Relaxed structures: InLiH2F2

In InLiH2F2 at 8 GPa, every In atom was replaced by La, Er or Lu. Each began in the structure of InLiH2F2, and the atoms and the lattice relaxed at 8 GPa within its symmetry.

LaLiH2F2 (R3m), at 8 GPa, relaxed in PBEsol (VASP):
{"group": "R3m", "cell": {"a": 3.666, "c": 16.392}, "sites": [["F", "3a", 0, 0, 0.2559], ["F", "3a", 0, 0, 0.6981], ["H", "3a", 0, 0, 0.1135], ["H", "3a", 0, 0, 0.4744], ["La", "3a", 0, 0, 0.8432], ["Li", "3a", 0, 0, 0.3649]]}

ErLiH2F2 (R3m), at 8 GPa, spin-polarized, relaxed in PBEsol (VASP):
{"group": "R3m", "cell": {"a": 3.677, "c": 15.514}, "sites": [["Er", "3a", 0, 0, 0.8743], ["F", "3a", 0, 0, 0.251], ["F", "3a", 0, 0, 0.7378], ["H", "3a", 0, 0, 0.006], ["H", "3a", 0, 0, 0.5044], ["Li", "3a", 0, 0, 0.3765]]}

LuLiH2F2 (R3m), at 8 GPa, relaxed in PBEsol (VASP):
{"group": "R3m", "cell": {"a": 3.58, "c": 16.315}, "sites": [["F", "3a", 0, 0, 0.2437], ["F", "3a", 0, 0, 0.7498], ["H", "3a", 0, 0, 0.5084], ["H", "3a", 0, 0, 0.9994], ["Li", "3a", 0, 0, 0.3738], ["Lu", "3a", 0, 0, 0.8749]]}
